Computed properties of Ge4SnTe5 (I4/mmm)

This crystal was derived from Pb4SnSe5 (I4/mmm; itself made from Pb4SnS5 by substitution) by replacing Se by Te, then replacing Pb by Ge.

The geometry is from PBEsol (VASP, 500 eV cutoff) under symmetry constraints. Values from the machine-learned potential PET-OMAD-S follow a separate relaxation.

Computing times, on virtual CPUs of a shared server
Method | k-points | One run
PBEsol (VASP) | 7×7×7 | 4.2 min on 2 CPUs
r2SCAN+rVV10 (VASP) | 7×7×7 | 9.8 min on 8 CPUs
PET-OMAD-S | n/a | under 1 s on 1 CPU
One run is the wall time to compute the 10-atom cell from scratch, at fixed geometry with those k-points, plus any analysis of its bands, orbitals and charges, which differs between methods.

A machine-learned potential finds that this structure, once disturbed, distorts and gains at least 21 meV per atom. Spin-orbit coupling is left out of the properties listed below, though the crystal holds Te.

The crystal is tetragonal, I4/mmm (No. 139), with a = 4.237 Å, c = 29.913 Å. Its sites are Te 2b (0, 0, 1/2), 4e (0, 0, 0.3000), 4e (0, 0, 0.1034); Sn 2a (0, 0, 0); Ge 4e (0, 0, 0.3979), 4e (0, 0, 0.2006). Sn has 6 Te at 3.00 to 3.09 Å; Ge has 6 Te at 2.91 to 3.05 Å.

Property | PBEsol | PET-OMAD-S
Band gap (eV) | 0.07 | n/a
Formation energy (eV/atom) | −0.112 | −0.122
Volume per atom (Å³) | 26.85 | 26.74
Highest TO phonon at Γ (cm⁻¹) | n/a | 134

The PBEsol gap is so narrow that the bands may be crossed or inverted.

The polar vibrations of monochalcogenides of Ge, Sn or Pb are sensitive to the pseudopotential, the basis and, with a narrow gap or none, the k-mesh. Under one functional, two programs can differ on them by tens of cm⁻¹, and even on whether the cell is stable, so a difference between methods needn't come from the functional. At 0 K, local-orbital PBEsol in the program CP2K finds it unstable, with imaginary vibration at the zone centre (down to 104i cm⁻¹).